Relaxed structures: Pb6SSe4Te

Biaxial strain was applied to Pb6SSe4Te in the (0001) plane. Positive strain is tensile. The atoms and the rest of the lattice relaxed, so that the only stress is the imposed one.

Pb6SSe4Te (P3m1), relaxed in HSE06 (VASP):
{"group": "P3m1", "cell": {"a": 4.377, "c": 21.454}, "sites": [["Pb", "1a", 0, 0, 0.5113], ["Pb", "1a", 0, 0, 0.9954], ["Pb", "1b", "1/3", "2/3", 0.1608], ["Pb", "1b", "1/3", "2/3", 0.6763], ["Pb", "1c", "2/3", "1/3", 0.3255], ["Pb", "1c", "2/3", "1/3", 0.8298], ["S", "1a", 0, 0, 0.7532], ["Se", "1a", 0, 0, 0.2438], ["Se", "1b", "1/3", "2/3", 0.913], ["Se", "1c", "2/3", "1/3", 0.0785], ["Se", "1c", "2/3", "1/3", 0.5935], ["Te", "1b", "1/3", "2/3", 0.4186]]}

Pb6SSe4Te (P3m1), relaxed in N12 (VASP):
{"group": "P3m1", "cell": {"a": 4.357, "c": 21.383}, "sites": [["Pb", "1a", 0, 0, 0.5112], ["Pb", "1a", 0, 0, 0.9949], ["Pb", "1b", "1/3", "2/3", 0.1602], ["Pb", "1b", "1/3", "2/3", 0.6765], ["Pb", "1c", "2/3", "1/3", 0.3252], ["Pb", "1c", "2/3", "1/3", 0.8295], ["S", "1a", 0, 0, 0.7538], ["Se", "1a", 0, 0, 0.2439], ["Se", "1b", "1/3", "2/3", 0.9131], ["Se", "1c", "2/3", "1/3", 0.0787], ["Se", "1c", "2/3", "1/3", 0.5942], ["Te", "1b", "1/3", "2/3", 0.4188]]}

Pb6SSe4Te (P3m1), -2.4% biaxial strain in the (0001) plane, relaxed in HSE06 (VASP):
{"group": "P3m1", "cell": {"a": 4.273, "c": 21.971}, "sites": [["Pb", "1a", 0, 0, 0.5111], ["Pb", "1a", 0, 0, 0.9956], ["Pb", "1b", "1/3", "2/3", 0.1609], ["Pb", "1b", "1/3", "2/3", 0.6762], ["Pb", "1c", "2/3", "1/3", 0.3258], ["Pb", "1c", "2/3", "1/3", 0.83], ["S", "1a", 0, 0, 0.7531], ["Se", "1a", 0, 0, 0.2438], ["Se", "1b", "1/3", "2/3", 0.9131], ["Se", "1c", "2/3", "1/3", 0.0785], ["Se", "1c", "2/3", "1/3", 0.5933], ["Te", "1b", "1/3", "2/3", 0.4185]]}

Pb6SSe4Te (P3m1), -2.4% biaxial strain in the (0001) plane, relaxed in PBEsol (VASP):
{"group": "P3m1", "cell": {"a": 4.227, "c": 21.81}, "sites": [["Pb", "1a", 0, 0, 0.5115], ["Pb", "1a", 0, 0, 0.9953], ["Pb", "1b", "1/3", "2/3", 0.1607], ["Pb", "1b", "1/3", "2/3", 0.6767], ["Pb", "1c", "2/3", "1/3", 0.3257], ["Pb", "1c", "2/3", "1/3", 0.8298], ["S", "1a", 0, 0, 0.7532], ["Se", "1a", 0, 0, 0.2436], ["Se", "1b", "1/3", "2/3", 0.9128], ["Se", "1c", "2/3", "1/3", 0.0783], ["Se", "1c", "2/3", "1/3", 0.5938], ["Te", "1b", "1/3", "2/3", 0.4186]]}

Pb6SSe4Te (P3m1), -2.4% biaxial strain in the (0001) plane, relaxed in r2SCAN (VASP):
{"group": "P3m1", "cell": {"a": 4.282, "c": 22.026}, "sites": [["Pb", "1a", 0, 0, 0.5113], ["Pb", "1a", 0, 0, 0.9955], ["Pb", "1b", "1/3", "2/3", 0.1608], ["Pb", "1b", "1/3", "2/3", 0.6764], ["Pb", "1c", "2/3", "1/3", 0.3257], ["Pb", "1c", "2/3", "1/3", 0.83], ["S", "1a", 0, 0, 0.7532], ["Se", "1a", 0, 0, 0.2436], ["Se", "1b", "1/3", "2/3", 0.9129], ["Se", "1c", "2/3", "1/3", 0.0784], ["Se", "1c", "2/3", "1/3", 0.5936], ["Te", "1b", "1/3", "2/3", 0.4186]]}

Pb6SSe4Te (P3m1), -2.4% biaxial strain in the (0001) plane, relaxed in N12 (VASP):
{"group": "P3m1", "cell": {"a": 4.252, "c": 21.912}, "sites": [["Pb", "1a", 0, 0, 0.5112], ["Pb", "1a", 0, 0, 0.9952], ["Pb", "1b", "1/3", "2/3", 0.1607], ["Pb", "1b", "1/3", "2/3", 0.6764], ["Pb", "1c", "2/3", "1/3", 0.3258], ["Pb", "1c", "2/3", "1/3", 0.8297], ["S", "1a", 0, 0, 0.7532], ["Se", "1a", 0, 0, 0.2439], ["Se", "1b", "1/3", "2/3", 0.9129], ["Se", "1c", "2/3", "1/3", 0.0785], ["Se", "1c", "2/3", "1/3", 0.5937], ["Te", "1b", "1/3", "2/3", 0.4188]]}

Pb6SSe4Te (P3m1), -1.2% biaxial strain in the (0001) plane, relaxed in HSE06 (VASP):
{"group": "P3m1", "cell": {"a": 4.325, "c": 21.717}, "sites": [["Pb", "1a", 0, 0, 0.5111], ["Pb", "1a", 0, 0, 0.9954], ["Pb", "1b", "1/3", "2/3", 0.1607], ["Pb", "1b", "1/3", "2/3", 0.6761], ["Pb", "1c", "2/3", "1/3", 0.3256], ["Pb", "1c", "2/3", "1/3", 0.8298], ["S", "1a", 0, 0, 0.7533], ["Se", "1a", 0, 0, 0.2439], ["Se", "1b", "1/3", "2/3", 0.9132], ["Se", "1c", "2/3", "1/3", 0.0786], ["Se", "1c", "2/3", "1/3", 0.5935], ["Te", "1b", "1/3", "2/3", 0.4187]]}

Pb6SSe4Te (P3m1), -1.2% biaxial strain in the (0001) plane, relaxed in PBEsol (VASP):
{"group": "P3m1", "cell": {"a": 4.279, "c": 21.511}, "sites": [["Pb", "1a", 0, 0, 0.5115], ["Pb", "1a", 0, 0, 0.9951], ["Pb", "1b", "1/3", "2/3", 0.1604], ["Pb", "1b", "1/3", "2/3", 0.6766], ["Pb", "1c", "2/3", "1/3", 0.3253], ["Pb", "1c", "2/3", "1/3", 0.8296], ["S", "1a", 0, 0, 0.7534], ["Se", "1a", 0, 0, 0.2437], ["Se", "1b", "1/3", "2/3", 0.913], ["Se", "1c", "2/3", "1/3", 0.0785], ["Se", "1c", "2/3", "1/3", 0.594], ["Te", "1b", "1/3", "2/3", 0.4188]]}

Pb6SSe4Te (P3m1), -1.2% biaxial strain in the (0001) plane, relaxed in r2SCAN (VASP):
{"group": "P3m1", "cell": {"a": 4.334, "c": 21.759}, "sites": [["Pb", "1a", 0, 0, 0.5113], ["Pb", "1a", 0, 0, 0.9952], ["Pb", "1b", "1/3", "2/3", 0.1605], ["Pb", "1b", "1/3", "2/3", 0.6763], ["Pb", "1c", "2/3", "1/3", 0.3254], ["Pb", "1c", "2/3", "1/3", 0.8298], ["S", "1a", 0, 0, 0.7534], ["Se", "1a", 0, 0, 0.2438], ["Se", "1b", "1/3", "2/3", 0.9131], ["Se", "1c", "2/3", "1/3", 0.0786], ["Se", "1c", "2/3", "1/3", 0.5939], ["Te", "1b", "1/3", "2/3", 0.4187]]}

Pb6SSe4Te (P3m1), -1.2% biaxial strain in the (0001) plane, relaxed in N12 (VASP):
{"group": "P3m1", "cell": {"a": 4.304, "c": 21.654}, "sites": [["Pb", "1a", 0, 0, 0.5109], ["Pb", "1a", 0, 0, 0.9948], ["Pb", "1b", "1/3", "2/3", 0.1601], ["Pb", "1b", "1/3", "2/3", 0.6764], ["Pb", "1c", "2/3", "1/3", 0.325], ["Pb", "1c", "2/3", "1/3", 0.8294], ["S", "1a", 0, 0, 0.754], ["Se", "1a", 0, 0, 0.244], ["Se", "1b", "1/3", "2/3", 0.9133], ["Se", "1c", "2/3", "1/3", 0.0788], ["Se", "1c", "2/3", "1/3", 0.5943], ["Te", "1b", "1/3", "2/3", 0.4189]]}

Pb6SSe4Te (P3m1), +1.2% biaxial strain in the (0001) plane, relaxed in HSE06 (VASP):
{"group": "P3m1", "cell": {"a": 4.43, "c": 21.194}, "sites": [["Pb", "1a", 0, 0, 0.5116], ["Pb", "1a", 0, 0, 0.9955], ["Pb", "1b", "1/3", "2/3", 0.1608], ["Pb", "1b", "1/3", "2/3", 0.6765], ["Pb", "1c", "2/3", "1/3", 0.3255], ["Pb", "1c", "2/3", "1/3", 0.8299], ["S", "1a", 0, 0, 0.7532], ["Se", "1a", 0, 0, 0.2436], ["Se", "1b", "1/3", "2/3", 0.9129], ["Se", "1c", "2/3", "1/3", 0.0784], ["Se", "1c", "2/3", "1/3", 0.5936], ["Te", "1b", "1/3", "2/3", 0.4186]]}

Pb6SSe4Te (P3m1), +1.2% biaxial strain in the (0001) plane, relaxed in PBEsol (VASP):
{"group": "P3m1", "cell": {"a": 4.383, "c": 20.953}, "sites": [["Pb", "1a", 0, 0, 0.5121], ["Pb", "1a", 0, 0, 0.995], ["Pb", "1b", "1/3", "2/3", 0.1603], ["Pb", "1b", "1/3", "2/3", 0.6771], ["Pb", "1c", "2/3", "1/3", 0.3252], ["Pb", "1c", "2/3", "1/3", 0.8295], ["S", "1a", 0, 0, 0.7533], ["Se", "1a", 0, 0, 0.2435], ["Se", "1b", "1/3", "2/3", 0.9127], ["Se", "1c", "2/3", "1/3", 0.0783], ["Se", "1c", "2/3", "1/3", 0.5942], ["Te", "1b", "1/3", "2/3", 0.4188]]}

Pb6SSe4Te (P3m1), +1.2% biaxial strain in the (0001) plane, relaxed in r2SCAN (VASP):
{"group": "P3m1", "cell": {"a": 4.44, "c": 21.22}, "sites": [["Pb", "1a", 0, 0, 0.5118], ["Pb", "1a", 0, 0, 0.9952], ["Pb", "1b", "1/3", "2/3", 0.1605], ["Pb", "1b", "1/3", "2/3", 0.6768], ["Pb", "1c", "2/3", "1/3", 0.3253], ["Pb", "1c", "2/3", "1/3", 0.8298], ["S", "1a", 0, 0, 0.7533], ["Se", "1a", 0, 0, 0.2434], ["Se", "1b", "1/3", "2/3", 0.9128], ["Se", "1c", "2/3", "1/3", 0.0783], ["Se", "1c", "2/3", "1/3", 0.5941], ["Te", "1b", "1/3", "2/3", 0.4187]]}

Pb6SSe4Te (P3m1), +1.2% biaxial strain in the (0001) plane, relaxed in N12 (VASP):
{"group": "P3m1", "cell": {"a": 4.409, "c": 21.122}, "sites": [["Pb", "1a", 0, 0, 0.5116], ["Pb", "1a", 0, 0, 0.995], ["Pb", "1b", "1/3", "2/3", 0.1604], ["Pb", "1b", "1/3", "2/3", 0.6768], ["Pb", "1c", "2/3", "1/3", 0.3252], ["Pb", "1c", "2/3", "1/3", 0.8295], ["S", "1a", 0, 0, 0.7536], ["Se", "1a", 0, 0, 0.2437], ["Se", "1b", "1/3", "2/3", 0.9129], ["Se", "1c", "2/3", "1/3", 0.0784], ["Se", "1c", "2/3", "1/3", 0.5941], ["Te", "1b", "1/3", "2/3", 0.4188]]}

Pb6SSe4Te (P3m1), +2.4% biaxial strain in the (0001) plane, relaxed in HSE06 (VASP):
{"group": "P3m1", "cell": {"a": 4.483, "c": 20.931}, "sites": [["Pb", "1a", 0, 0, 0.5118], ["Pb", "1a", 0, 0, 0.9954], ["Pb", "1b", "1/3", "2/3", 0.1607], ["Pb", "1b", "1/3", "2/3", 0.6767], ["Pb", "1c", "2/3", "1/3", 0.3254], ["Pb", "1c", "2/3", "1/3", 0.8298], ["S", "1a", 0, 0, 0.7532], ["Se", "1a", 0, 0, 0.2435], ["Se", "1b", "1/3", "2/3", 0.9128], ["Se", "1c", "2/3", "1/3", 0.0782], ["Se", "1c", "2/3", "1/3", 0.5937], ["Te", "1b", "1/3", "2/3", 0.4186]]}

Pb6SSe4Te (P3m1), +2.4% biaxial strain in the (0001) plane, relaxed in PBEsol (VASP):
{"group": "P3m1", "cell": {"a": 4.435, "c": 20.669}, "sites": [["Pb", "1a", 0, 0, 0.5123], ["Pb", "1a", 0, 0, 0.9949], ["Pb", "1b", "1/3", "2/3", 0.1602], ["Pb", "1b", "1/3", "2/3", 0.6773], ["Pb", "1c", "2/3", "1/3", 0.325], ["Pb", "1c", "2/3", "1/3", 0.8295], ["S", "1a", 0, 0, 0.7534], ["Se", "1a", 0, 0, 0.2434], ["Se", "1b", "1/3", "2/3", 0.9126], ["Se", "1c", "2/3", "1/3", 0.0782], ["Se", "1c", "2/3", "1/3", 0.5944], ["Te", "1b", "1/3", "2/3", 0.4188]]}

Pb6SSe4Te (P3m1), +2.4% biaxial strain in the (0001) plane, relaxed in r2SCAN (VASP):
{"group": "P3m1", "cell": {"a": 4.492, "c": 20.947}, "sites": [["Pb", "1a", 0, 0, 0.5121], ["Pb", "1a", 0, 0, 0.9951], ["Pb", "1b", "1/3", "2/3", 0.1604], ["Pb", "1b", "1/3", "2/3", 0.677], ["Pb", "1c", "2/3", "1/3", 0.3252], ["Pb", "1c", "2/3", "1/3", 0.8297], ["S", "1a", 0, 0, 0.7534], ["Se", "1a", 0, 0, 0.2433], ["Se", "1b", "1/3", "2/3", 0.9127], ["Se", "1c", "2/3", "1/3", 0.0782], ["Se", "1c", "2/3", "1/3", 0.5942], ["Te", "1b", "1/3", "2/3", 0.4187]]}

Pb6SSe4Te (P3m1), +2.4% biaxial strain in the (0001) plane, relaxed in N12 (VASP):
{"group": "P3m1", "cell": {"a": 4.461, "c": 20.854}, "sites": [["Pb", "1a", 0, 0, 0.5118], ["Pb", "1a", 0, 0, 0.9947], ["Pb", "1b", "1/3", "2/3", 0.1601], ["Pb", "1b", "1/3", "2/3", 0.6769], ["Pb", "1c", "2/3", "1/3", 0.3251], ["Pb", "1c", "2/3", "1/3", 0.8294], ["S", "1a", 0, 0, 0.7537], ["Se", "1a", 0, 0, 0.2437], ["Se", "1b", "1/3", "2/3", 0.9128], ["Se", "1c", "2/3", "1/3", 0.0783], ["Se", "1c", "2/3", "1/3", 0.5945], ["Te", "1b", "1/3", "2/3", 0.419]]}

Pb6SSe4Te (P3m1), +2.4% biaxial strain in the (0001) plane, other dimensions held, relaxed in HSE06 (VASP):
{"group": "P3m1", "cell": {"a": 4.483, "c": 21.45}, "sites": [["Pb", "1a", 0, 0, 0.5092], ["Pb", "1a", 0, 0, 0.9936], ["Pb", "1b", "1/3", "2/3", 0.1589], ["Pb", "1b", "1/3", "2/3", 0.6741], ["Pb", "1c", "2/3", "1/3", 0.3237], ["Pb", "1c", "2/3", "1/3", 0.828], ["S", "1a", 0, 0, 0.7556], ["Se", "1a", 0, 0, 0.2459], ["Se", "1b", "1/3", "2/3", 0.9152], ["Se", "1c", "2/3", "1/3", 0.0806], ["Se", "1c", "2/3", "1/3", 0.5953], ["Te", "1b", "1/3", "2/3", 0.4201]]}

Pb6SSe4Te (P3m1), +2.4% biaxial strain in the (0001) plane, other dimensions held, relaxed in PBEsol (VASP):
{"group": "P3m1", "cell": {"a": 4.435, "c": 21.231}, "sites": [["Pb", "1a", 0, 0, 0.5117], ["Pb", "1a", 0, 0, 0.995], ["Pb", "1b", "1/3", "2/3", 0.1603], ["Pb", "1b", "1/3", "2/3", 0.6767], ["Pb", "1c", "2/3", "1/3", 0.3251], ["Pb", "1c", "2/3", "1/3", 0.8295], ["S", "1a", 0, 0, 0.7535], ["Se", "1a", 0, 0, 0.2437], ["Se", "1b", "1/3", "2/3", 0.913], ["Se", "1c", "2/3", "1/3", 0.0785], ["Se", "1c", "2/3", "1/3", 0.5941], ["Te", "1b", "1/3", "2/3", 0.4188]]}

Pb6SSe4Te (P3m1), +2.4% biaxial strain in the (0001) plane, other dimensions held, relaxed in r2SCAN (VASP):
{"group": "P3m1", "cell": {"a": 4.492, "c": 21.49}, "sites": [["Pb", "1a", 0, 0, 0.5107], ["Pb", "1a", 0, 0, 0.9945], ["Pb", "1b", "1/3", "2/3", 0.1598], ["Pb", "1b", "1/3", "2/3", 0.6755], ["Pb", "1c", "2/3", "1/3", 0.3246], ["Pb", "1c", "2/3", "1/3", 0.8291], ["S", "1a", 0, 0, 0.7544], ["Se", "1a", 0, 0, 0.2444], ["Se", "1b", "1/3", "2/3", 0.9138], ["Se", "1c", "2/3", "1/3", 0.0792], ["Se", "1c", "2/3", "1/3", 0.5947], ["Te", "1b", "1/3", "2/3", 0.4193]]}

Pb6SSe4Te (P3m1), +2.4% biaxial strain in the (0001) plane, other dimensions held, relaxed in N12 (VASP):
{"group": "P3m1", "cell": {"a": 4.461, "c": 21.366}, "sites": [["Pb", "1a", 0, 0, 0.5066], ["Pb", "1a", 0, 0, 0.9909], ["Pb", "1b", "1/3", "2/3", 0.1563], ["Pb", "1b", "1/3", "2/3", 0.6716], ["Pb", "1c", "2/3", "1/3", 0.3211], ["Pb", "1c", "2/3", "1/3", 0.8252], ["S", "1a", 0, 0, 0.7588], ["Se", "1a", 0, 0, 0.2484], ["Se", "1b", "1/3", "2/3", 0.9177], ["Se", "1c", "2/3", "1/3", 0.0832], ["Se", "1c", "2/3", "1/3", 0.5981], ["Te", "1b", "1/3", "2/3", 0.422]]}
